Computed properties of C32H26P2O4 (P-1)

This crystal was modelled from C32H26N2O4 (P-1) by replacing N by P.

Method
rVV10: plane-wave DFT, gave the structure
HSE06+D3(BJ): hybrid DFT, relaxed for itself

Computing times, on virtual CPUs of a shared AMD EPYC server
Method | k-points | One run
rVV10 | 5×2×2 | 45 s on 2 CPUs
r2SCAN+D3(BJ) | 5×2×2 | 46 s on 2 CPUs
DSH | 3×1×1 | 92 s on 1 CPU
HSE06+D3(BJ) | 4×2×2 | 1.9 min on 4 CPUs
One run is the wall time to compute the 64-atom cell from scratch, at fixed geometry with those k-points, plus any analysis of its bands, orbitals and charges, which differs between methods. One run of DSH leaves out the run for its permittivity. Semilocal runs correct the energies, forces and stresses of HSE06+D3(BJ) for a coarse k-mesh, and a single run's time leaves them out.

An atom moved by 1.1 Å as the cell relaxed, so its bonds may not be those that it was built with. The cell's proportions changed by 25% as it relaxed. The formation energy's elemental references include diamond-cubic C and orthorhombic P. HSE06+D3(BJ): In tests on layered crystals, this functional made a layer's own lattice about 1% too small, and put the layers about 3% too close. The HSE06+D3(BJ) k-mesh is coarse, which can put its gap about 0.05 eV off.

Structure
The crystal is triclinic (P-1). Its primitive cell in POSCAR format:
C32H26P2O4
1.0
5.1337 0.1784 -0.0357
1.6404 8.8084 0.3313
0.7205 3.9559 13.5785
H C P O
26 32 2 4
Direct
0.7917 0.5339 0.9926
0.2083 0.4661 0.0074
0.6507 0.5387 0.88
0.3493 0.4613 0.12
0.488 0.6678 0.9482
0.512 0.3322 0.0518
0.7199 0.8229 0.7992
0.2801 0.1771 0.2008
0.0234 0.6858 0.8396
0.9766 0.3142 0.1604
0.7195 0.9117 0.95
0.2805 0.0883 0.05
0.0021 0.7593 0.9987
0.9979 0.2407 0.0013
0.1823 0.9935 0.9299
0.8177 0.0065 0.0701
0.2633 0.8861 0.8444
0.7367 0.1139 0.1556
0.2887 0.4808 0.8203
0.7113 0.5192 0.1797
0.9351 0.6567 0.7001
0.0649 0.3433 0.2999
0.376 0.2375 0.3789
0.624 0.7625 0.6211
0.7521 0.0819 0.4903
0.2479 0.9181 0.5097
0.6823 0.6141 0.9244
0.3177 0.3859 0.0756
0.8351 0.7426 0.8666
0.1649 0.2574 0.1334
0.9029 0.8418 0.9285
0.0971 0.1582 0.0715
0.0945 0.9519 0.8765
0.9055 0.0481 0.1235
0.646 0.2346 0.8098
0.354 0.7654 0.1902
0.4569 0.3393 0.7276
0.5431 0.6607 0.2724
0.2725 0.463 0.7484
0.7275 0.537 0.2516
0.0683 0.5587 0.6814
0.9317 0.4413 0.3186
0.0332 0.5291 0.5922
0.9668 0.4709 0.4078
0.195 0.3774 0.4744
0.805 0.6226 0.5256
0.225 0.4064 0.5666
0.775 0.5936 0.4334
0.4462 0.3122 0.6336
0.5538 0.6878 0.3664
0.6347 0.1913 0.6046
0.3653 0.8087 0.3954
0.865 0.0813 0.6678
0.135 0.9187 0.3322
0.3885 0.2607 0.4491
0.6115 0.7393 0.5509
0.6032 0.1703 0.5127
0.3968 0.8297 0.4873
0.9644 0.1362 0.7728
0.0356 0.8638 0.2272
0.5995 0.2258 0.8981
0.4005 0.7742 0.1019
0.0014 0.9639 0.6471
0.9986 0.0361 0.3529

Stability
At 0 K, rVV10 finds no imaginary vibration at the zone centre.

Properties
Band gap (eV): rVV10 gives 1.13, HSE06+D3(BJ) gives 1.81
Formation energy (eV/atom): rVV10 gives −0.200, HSE06+D3(BJ) gives −0.128
Volume per atom (Å³): rVV10 gives 9.43, HSE06+D3(BJ) gives 9.55

In rVV10 the gap is indirect; the valence edge is mainly C p; the conduction edge is mainly C p. The hybrid DSH in a DFT program disagrees on the band gap, giving 2.37 eV. The machine-learned potential SevenNet-0+D3(BJ) has no result, as it relaxes the crystal to another structure.